Relaxed structures: HfZrC2

A uniaxial stress strained HfZrC2 along [1-100]. Positive strain is tensile. Indices refer to the conventional cell of the ordered crystal (R-3m). On the cubic axes of the simpler crystal in which Zr and Hf aren't told apart, [1-100] is of the type <211>. The atoms and the rest of the lattice relaxed, so that the only stress is the imposed one.

HfZrC2 (R-3m), -1.2% uniaxial strain along [1-100], relaxed in PBE (VASP):
{"group": "C2/m", "cell": {"a": 5.662, "b": 3.316, "c": 5.738, "beta": 109.28}, "sites": [["C", "4i", 0.2488, 0.5, 0.2464], ["Hf", "2a", 0, 0, 0], ["Zr", "2d", 0, 0.5, 0.5]]}

HfZrC2 (R-3m), -2.4% uniaxial strain along [1-100], relaxed in PBE (VASP):
{"group": "C2/m", "cell": {"a": 5.593, "b": 3.325, "c": 5.749, "beta": 109.12}, "sites": [["C", "4i", 0.2488, 0.5, 0.2464], ["Hf", "2a", 0, 0, 0], ["Zr", "2d", 0, 0.5, 0.5]]}

HfZrC2 (R-3m), -3.6% uniaxial strain along [1-100], relaxed in PBE (VASP):
{"group": "C2/m", "cell": {"a": 5.524, "b": 3.334, "c": 5.762, "beta": 108.99}, "sites": [["C", "4i", 0.2488, 0.5, 0.2464], ["Hf", "2a", 0, 0, 0], ["Zr", "2d", 0, 0.5, 0.5]]}

HfZrC2 (R-3m), -3.6% uniaxial strain along [1-100], other dimensions held, relaxed in PBE (VASP):
{"group": "C2/m", "cell": {"a": 5.524, "b": 3.309, "c": 5.707, "beta": 108.82}, "sites": [["C", "4i", 0.2488, 0.5, 0.2465], ["Hf", "2a", 0, 0, 0], ["Zr", "2d", 0, 0.5, 0.5]]}
